Relaxed structures: YAg5

In YAg5, one Ag atom in 20 (6-fold site) was replaced by Zn, In or Pt. All runs used one cell of 24 atoms, in which the atoms and the lattice relaxed.

YAg5 (F-43m), relaxed in r2SCAN:
{"group": "F-43m", "cell": {"a": 7.755}, "sites": [["Ag", "4c", 0.25, 0.25, 0.25], ["Ag", "16e", 0.1245, 0.1245, 0.6245], ["Y", "4a", 0, 0, 0]]}

YAg5 (F-43m), relaxed in HSEsol:
{"group": "F-43m", "cell": {"a": 7.7}, "sites": [["Ag", "4c", 0.25, 0.25, 0.25], ["Ag", "16e", 0.1245, 0.1245, 0.6245], ["Y", "4a", 0, 0, 0]]}

YAg5 (F-43m), relaxed in HSE06:
{"group": "F-43m", "cell": {"a": 7.813}, "sites": [["Ag", "4c", 0.25, 0.25, 0.25], ["Ag", "16e", 0.1246, 0.1246, 0.6246], ["Y", "4a", 0, 0, 0]]}

Zn substituting for Ag (6-fold site) in YAg5 (F-43m), 1 in 20, relaxed in r2SCAN:
{"group": "R3m", "cell": {"a": 10.977, "c": 13.276}, "sites": [["Ag", "3a", 0, 0, 0.2514], ["Ag", "9b", 0.0007, 0.5003, 0.624], ["Ag", "9b", 0.0012, 0.5006, 0.2507], ["Ag", "9b", 0.0835, 0.1671, 0.7854], ["Ag", "9b", 0.1657, 0.0828, 0.4645], ["Ag", "18c", 0.084, 0.4167, 0.7915], ["Y", "3a", 0, 0, 0.9976], ["Y", "9b", 0.0045, 0.5022, 0.0015], ["Zn", "3a", 0, 0, 0.6235]]}

Zn substituting for Ag (6-fold site) in YAg5 (F-43m), 1 in 20, relaxed in PBEsol:
{"group": "R3m", "cell": {"a": 10.855, "c": 13.145}, "sites": [["Ag", "3a", 0, 0, 0.2514], ["Ag", "9b", 0.001, 0.5005, 0.6241], ["Ag", "9b", 0.0012, 0.5006, 0.2506], ["Ag", "9b", 0.0835, 0.167, 0.7853], ["Ag", "9b", 0.1658, 0.0829, 0.4644], ["Ag", "18c", 0.0839, 0.4166, 0.7916], ["Y", "3a", 0, 0, 0.9979], ["Y", "9b", 0.0054, 0.5027, 0.0015], ["Zn", "3a", 0, 0, 0.6235]]}

Zn substituting for Ag (6-fold site) in YAg5 (F-43m), 1 in 20, relaxed in HSEsol:
{"group": "R3m", "cell": {"a": 10.901, "c": 13.183}, "sites": [["Ag", "3a", 0, 0, 0.2515], ["Ag", "9b", 0.0012, 0.5006, 0.624], ["Ag", "9b", 0.0014, 0.5007, 0.2506], ["Ag", "9b", 0.0835, 0.167, 0.7855], ["Ag", "9b", 0.1657, 0.0828, 0.4641], ["Ag", "18c", 0.0841, 0.4167, 0.7917], ["Y", "3a", 0, 0, 0.998], ["Y", "9b", 0.0053, 0.5027, 0.0017], ["Zn", "3a", 0, 0, 0.623]]}

Zn substituting for Ag (6-fold site) in YAg5 (F-43m), 1 in 20, relaxed in HSE06:
{"group": "R3m", "cell": {"a": 11.06, "c": 13.37}, "sites": [["Ag", "3a", 0, 0, 0.2514], ["Ag", "9b", 0.0009, 0.5004, 0.624], ["Ag", "9b", 0.0012, 0.5006, 0.2506], ["Ag", "9b", 0.0835, 0.167, 0.7857], ["Ag", "9b", 0.1657, 0.0828, 0.464], ["Ag", "18c", 0.084, 0.4167, 0.7916], ["Y", "3a", 0, 0, 0.998], ["Y", "9b", 0.005, 0.5025, 0.0016], ["Zn", "3a", 0, 0, 0.6231]]}

In substituting for Ag (6-fold site) in YAg5 (F-43m), 1 in 20, relaxed in r2SCAN:
{"group": "R3m", "cell": {"a": 11.003, "c": 13.472}, "sites": [["Ag", "3a", 0, 0, 0.2514], ["Ag", "9b", 0.0018, 0.5009, 0.6243], ["Ag", "9b", 0.0841, 0.1682, 0.792], ["Ag", "9b", 0.1673, 0.0837, 0.457], ["Ag", "9b", 0.1687, 0.3374, 0.5842], ["Ag", "18c", 0.0842, 0.4167, 0.7921], ["In", "3a", 0, 0, 0.6228], ["Y", "3a", 0, 0, 0.0005], ["Y", "9b", 0.0069, 0.5034, 0.0001]]}

In substituting for Ag (6-fold site) in YAg5 (F-43m), 1 in 20, relaxed in PBEsol:
{"group": "R3m", "cell": {"a": 10.884, "c": 13.326}, "sites": [["Ag", "3a", 0, 0, 0.2512], ["Ag", "9b", 0.0022, 0.5011, 0.6244], ["Ag", "9b", 0.0841, 0.1681, 0.7916], ["Ag", "9b", 0.1673, 0.0836, 0.457], ["Ag", "9b", 0.1682, 0.3364, 0.5841], ["Ag", "18c", 0.0842, 0.4167, 0.7922], ["In", "3a", 0, 0, 0.6228], ["Y", "3a", 0, 0, 0.0004], ["Y", "9b", 0.0079, 0.5039, 0.0003]]}

In substituting for Ag (6-fold site) in YAg5 (F-43m), 1 in 20, relaxed in HSEsol:
{"group": "R3m", "cell": {"a": 10.924, "c": 13.361}, "sites": [["Ag", "3a", 0, 0, 0.2517], ["Ag", "9b", 0.0019, 0.5009, 0.6242], ["Ag", "9b", 0.0841, 0.1682, 0.7916], ["Ag", "9b", 0.1672, 0.0836, 0.4572], ["Ag", "9b", 0.1677, 0.3355, 0.5843], ["Ag", "18c", 0.0843, 0.4168, 0.7921], ["In", "3a", 0, 0, 0.6227], ["Y", "3a", 0, 0, 0.0003], ["Y", "9b", 0.0074, 0.5037, 0.0003]]}

In substituting for Ag (6-fold site) in YAg5 (F-43m), 1 in 20, relaxed in HSE06:
{"group": "R3m", "cell": {"a": 11.081, "c": 13.554}, "sites": [["Ag", "3a", 0, 0, 0.252], ["Ag", "9b", 0.0018, 0.5009, 0.6243], ["Ag", "9b", 0.0841, 0.1682, 0.7916], ["Ag", "9b", 0.1672, 0.0836, 0.4571], ["Ag", "9b", 0.168, 0.3359, 0.5844], ["Ag", "18c", 0.0843, 0.4168, 0.7921], ["In", "3a", 0, 0, 0.6227], ["Y", "3a", 0, 0, 0.0002], ["Y", "9b", 0.0068, 0.5034, 0.0001]]}

Pt substituting for Ag (6-fold site) in YAg5 (F-43m), 1 in 20, relaxed in r2SCAN:
{"group": "R3m", "cell": {"a": 10.953, "c": 13.389}, "sites": [["Ag", "3a", 0, 0, 0.25], ["Ag", "9b", 0.0836, 0.1672, 0.7947], ["Ag", "9b", 0.1651, 0.0825, 0.4579], ["Ag", "9b", 0.1683, 0.3367, 0.9582], ["Ag", "9b", 0.1687, 0.3373, 0.5828], ["Ag", "18c", 0.0832, 0.4163, 0.7915], ["Pt", "3a", 0, 0, 0.6261], ["Y", "3a", 0, 0, 0.001], ["Y", "9b", 0.1749, 0.3498, 0.331]]}

Pt substituting for Ag (6-fold site) in YAg5 (F-43m), 1 in 20, relaxed in PBEsol:
{"group": "R3m", "cell": {"a": 10.826, "c": 13.261}, "sites": [["Ag", "3a", 0, 0, 0.25], ["Ag", "9b", 0.0836, 0.1673, 0.7942], ["Ag", "9b", 0.1654, 0.0827, 0.4584], ["Ag", "9b", 0.1676, 0.3353, 0.5828], ["Ag", "9b", 0.1682, 0.3365, 0.9582], ["Ag", "18c", 0.0834, 0.4164, 0.7914], ["Pt", "3a", 0, 0, 0.6261], ["Y", "3a", 0, 0, 0.0003], ["Y", "9b", 0.1736, 0.3472, 0.3313]]}

Pt substituting for Ag (6-fold site) in YAg5 (F-43m), 1 in 20, relaxed in HSEsol:
{"group": "R3m", "cell": {"a": 10.88, "c": 13.273}, "sites": [["Ag", "3a", 0, 0, 0.2497], ["Ag", "9b", 0.0836, 0.1672, 0.7944], ["Ag", "9b", 0.1652, 0.0826, 0.4582], ["Ag", "9b", 0.1677, 0.3354, 0.5829], ["Ag", "9b", 0.1683, 0.3366, 0.9582], ["Ag", "18c", 0.0833, 0.4164, 0.7915], ["Pt", "3a", 0, 0, 0.6261], ["Y", "3a", 0, 0, 0.0002], ["Y", "9b", 0.1752, 0.3504, 0.3313]]}

Pt substituting for Ag (6-fold site) in YAg5 (F-43m), 1 in 20, relaxed in HSE06:
{"group": "R3m", "cell": {"a": 11.043, "c": 13.45}, "sites": [["Ag", "3a", 0, 0, 0.2497], ["Ag", "9b", 0.0836, 0.1671, 0.7945], ["Ag", "9b", 0.165, 0.0825, 0.4582], ["Ag", "9b", 0.1681, 0.3361, 0.5826], ["Ag", "9b", 0.1683, 0.3366, 0.9583], ["Ag", "18c", 0.0832, 0.4164, 0.7916], ["Pt", "3a", 0, 0, 0.6261], ["Y", "3a", 0, 0, 0.0002], ["Y", "9b", 0.1765, 0.353, 0.3311]]}
